Crystal record: CaHfS3 (R-3)

This crystal was derived from BaHfS3 (R-3) by replacing Ba by Ca.

Structure relaxed by HSE06 in the program VASP. Relaxed separately: r2SCAN (VASP) and the machine-learned potential MACE-MPA-0.

Computing times, on virtual CPUs of a shared Intel Xeon server
Method | k-points | One run
HSE06 (VASP) | 2×2×2 | 6.6 min on 4 CPUs
r2SCAN (VASP) | 5×5×5 | 2.2 min on 4 CPUs
HSE12 (VASP) | 3×3×3 | 4.5 min on 16 CPUs
MACE-MPA-0 | n/a | under 1 s on 1 CPU
One run is the wall time to compute the 10-atom cell from scratch, at fixed geometry with those k-points, plus any analysis of its bands, orbitals and charges, which differs between methods. Semilocal runs correct the energies, forces and stresses of HSE06 (VASP) for a coarse k-mesh, and a single run's time leaves them out.

The formation energy's elemental references include the S8 molecule. Optical values are for the mean permittivity over polarisations, from direct transitions, broadened by 0.1 eV or more, and lack excitons, local fields and phonons. They have a k-mesh of their own (8×8×8), which can leave them a few per cent off. For HSE06 they come from its own bands, often on a coarser mesh. The onset of absorption is not the band gap. In tests on known crystals, it was typically 23% too low in PBEsol and 8% too low in r2SCAN, but 9% too high with the hybrid HSE06. In tests on transparent crystals, the index at 589 nm was typically 11% too high in PBEsol and 6% too high in r2SCAN, and 3 or 4% off with the hybrid HSE06. The HSE06 k-mesh is coarse, which can put its gap about 0.1 eV off.

The crystal is trigonal (R-3). Its primitive cell in fractional coordinates:
a, b, c = 7.278, 7.278, 7.278 Å; α, β, γ = 54.19°, 54.19°, 54.19°
S 0.4649 0.7049 0.0665
S 0.5351 0.2951 0.9335
S 0.7049 0.0665 0.4649
S 0.2951 0.9335 0.5351
S 0.0665 0.4649 0.7049
S 0.9335 0.5351 0.2951
Ca 0.8571 0.8571 0.8571
Ca 0.1429 0.1429 0.1429
Hf 0.659 0.659 0.659
Hf 0.341 0.341 0.341

Band gap (eV): HSE06 gives 3.23, r2SCAN gives 2.66
Formation energy (eV/atom): HSE06 gives −1.934, r2SCAN gives −2.050, MACE-MPA-0 gives −1.773
Volume per atom (Å³): HSE06 gives 23.56, r2SCAN gives 23.58, MACE-MPA-0 gives 23.90
Onset of strong absorption (10 per μm), in eV: HSE06 gives 3.51, r2SCAN gives 2.92
Reflectance at 589 nm (%): HSE06 gives 18.8, r2SCAN gives 22.2

In HSE06 the gap is indirect; the valence edge is mainly S p. PBEsol in the program VASP disagrees on the reflectance at 589 nm, giving 28.6%.

A sample of this composition has been made, with a cell that fits Pnma (quoted by Basera and Bhattacharya, 2022).

At 0 K, MACE-MPA-0 finds no imaginary vibration in a supercell of 80 atoms.